Crystal record: Pb3Ge5 (Cm)

Pb3Ge5 was derived from Sn3Ge5 (Cm; itself made from Ge by substitution) by replacing Sn by Pb.

We optimised the atoms and lattice with plane-wave PBE in VASP, keeping the symmetry. For comparison we relaxed it with the machine-learned potential PET-MAD-S 1.6.

Computing times, on virtual CPUs of a shared server
Method | k-points | One run
PBE (VASP) | 8×8×5 | 3.1 min on 12 CPUs
r2SCAN (VASP) | 8×8×5 | 9.5 min on 2 CPUs
PET-MAD-S 1.6 | n/a | under 1 s on 1 CPU
One run is the wall time to compute the 8-atom cell from scratch, at fixed geometry with those k-points, plus any analysis of its bands, orbitals and charges, which differs between methods.

The density of states is a broadened average over interpolated bands, and can be 20% or more from the value at the Fermi level itself.

The crystal is monoclinic (Cm). Its primitive cell in fractional coordinates:
a, b, c = 8.515, 8.515, 7.643 Å; α, β, γ = 116.32°, 116.32°, 29.99°
Ge 0.5418 0.5418 0.8931
Ge 0.7132 0.7132 0.05
Ge 0.4776 0.4776 0.1393
Ge 0.0303 0.0303 0.3441
Ge 0.2021 0.2021 0.5349
Pb 0.2821 0.2821 0.9438
Pb 0.7744 0.7744 0.4473
Pb 0.9787 0.9787 0.6477

At 0 K, local-orbital PBE in the program CP2K finds no imaginary vibration at the zone centre. In PBE it is unstable against its elements.

Formation energy (eV/atom): PBE gives 0.239, PET-MAD-S 1.6 gives 0.199
Volume per atom (Å³): PBE gives 30.76, PET-MAD-S 1.6 gives 29.82
Bulk modulus (GPa): PET-MAD-S 1.6 gives 48
Density of states at E_F (states/eV per atom): PBE gives 0.22
Shear modulus (GPa): PET-MAD-S 1.6 gives 22
Highest phonon at Γ (cm⁻¹): PET-MAD-S 1.6 gives 243

It has no band gap in PBE, and the states at the Fermi level are mainly Ge p and Pb p.